Relaxed structures: MgCd3S4

In MgCd3S4, one S atom in 16 (next to 2 Cd and 2 Mg) was replaced by Cl or Se. All runs used one cell of 32 atoms, in which the atoms and the lattice relaxed.

Cl substituting for S (next to 2 Cd and 2 Mg) in MgCd3S4 (P-4m2), 1 in 16, relaxed in r2SCAN (VASP):
32
Lattice="0 8.2996 0 -8.3107 0 0 4.1554 4.1498 11.6747" pbc="T T T"
Cd -4.151 4.15 0.03
Cd -0.004 4.15 0.03
Cd -8.289 8.3 0.02
Cd -4.177 8.3 0.02
S -6.233 4.15 1.51
S -2.078 4.15 1.515
S -6.233 8.3 1.524
S -2.078 8.3 1.488
Cd -6.233 2.08 2.984
Cd -2.078 2.067 2.979
Cd -6.233 6.219 2.984
Cd -2.078 6.233 2.979
S -4.158 2.075 4.501
S 0.003 2.075 4.501
S -4.158 6.224 4.501
S 0.003 6.224 4.501
Mg -4.13 4.15 5.815
Mg -0.025 4.15 5.815
Mg -4.064 8.3 5.751
Mg -0.092 8.3 5.751
S 2.078 4.15 7.116
Cl 2.078 8.3 7.073
S -2.078 4.15 7.152
S -2.078 8.3 7.17
Cd -2.078 6.207 8.663
Cd -2.078 10.392 8.663
Cd 2.078 6.007 8.846
Cd 2.078 10.592 8.846
S -4.127 6.235 10.179
S -0.029 6.235 10.179
S -4.127 10.364 10.179
S -0.029 10.364 10.179

Cl substituting for S (next to 2 Cd and 2 Mg) in MgCd3S4 (P-4m2), 1 in 16, relaxed in PBEsol (VASP):
32
Lattice="0 8.252 0 -8.2577 0 0 4.1289 4.126 11.573" pbc="T T T"
Cd -4.121 4.126 0.031
Cd -0.008 4.126 0.031
Cd -8.24 8.252 0.016
Cd -4.147 8.252 0.016
S -6.193 4.126 1.487
S -2.064 4.126 1.501
S -6.193 8.252 1.495
S -2.064 8.252 1.468
Cd -6.193 2.067 2.942
Cd -2.064 2.052 2.944
Cd -6.193 6.185 2.942
Cd -2.064 6.2 2.944
S -4.134 2.063 4.439
S 0.005 2.063 4.439
S -4.134 6.189 4.439
S 0.005 6.189 4.439
Mg -4.041 8.252 5.705
Mg -0.088 8.252 5.705
Mg -4.1 4.126 5.761
Mg -0.028 4.126 5.761
Cl 2.064 8.252 7.048
S -2.064 4.126 7.114
S 2.064 4.126 7.069
S -2.064 8.252 7.133
Cd -2.064 6.172 8.601
Cd -2.064 10.332 8.601
Cd 2.064 5.973 8.776
Cd 2.064 10.531 8.776
S -4.102 6.201 10.099
S -0.027 6.201 10.099
S -4.102 10.303 10.099
S -0.027 10.303 10.099

Se substituting for S (next to 2 Cd and 2 Mg) in MgCd3S4 (P-4m2), 1 in 16, relaxed in r2SCAN (VASP):
32
Lattice="0 8.2699 0 -8.276 0 0 4.138 4.1349 11.6465" pbc="T T T"
Cd -8.259 8.27 0.031
Cd -4.155 8.27 0.031
S -6.207 4.135 1.495
S -2.069 4.135 1.453
S -6.207 8.27 1.531
S -2.069 8.27 1.493
Cd -6.207 2.079 3
Cd -2.069 2.087 2.955
Cd -6.207 6.191 3
Cd -2.069 6.183 2.955
S -4.121 2.084 4.468
S -0.017 2.084 4.468
S -4.121 6.186 4.468
S -0.017 6.186 4.468
Mg -4.135 4.135 5.827
Mg -0.003 4.135 5.827
Mg -4.071 8.27 5.763
Mg -0.067 8.27 5.763
S -2.069 4.135 7.157
S 2.069 4.135 7.154
S -2.069 8.27 7.166
Se 2.069 8.27 7.162
Cd 2.069 6.147 8.717
Cd -2.069 6.197 8.657
Cd -2.069 10.343 8.657
Cd 2.069 10.393 8.717
S -4.12 6.187 10.172
S -0.018 6.187 10.172
S -4.12 10.353 10.172
S -0.018 10.353 10.172
Cd -4.124 8.27 11.635
Cd -0.014 8.27 11.635

Se substituting for S (next to 2 Cd and 2 Mg) in MgCd3S4 (P-4m2), 1 in 16, relaxed in PBEsol (VASP):
32
Lattice="0 8.2242 0 -8.2275 0 0 4.1137 4.1121 11.5466" pbc="T T T"
Cd -8.211 8.224 0.031
Cd -4.13 8.224 0.031
S -2.057 4.112 1.434
S -6.171 4.112 1.475
S -6.171 8.224 1.511
S -2.057 8.224 1.476
Cd -2.057 2.076 2.918
Cd -2.057 6.148 2.918
Cd -6.171 2.067 2.961
Cd -6.171 6.157 2.961
S -4.098 2.075 4.409
S -0.016 2.075 4.409
S -4.098 6.15 4.409
S -0.016 6.15 4.409
Mg -4.043 8.224 5.709
Mg -0.07 8.224 5.709
Mg -4.111 4.112 5.779
Mg -0.003 4.112 5.779
S -2.057 4.112 7.118
S 2.057 4.112 7.116
S -2.057 8.224 7.129
Se 2.057 8.224 7.116
Cd -2.057 6.162 8.597
Cd -2.057 10.287 8.597
Cd 2.057 6.114 8.655
Cd 2.057 10.335 8.655
S -4.096 6.153 10.092
S -0.018 6.153 10.092
S -4.096 10.296 10.092
S -0.018 10.296 10.092
Cd -4.101 8.224 11.535
Cd -0.013 8.224 11.535
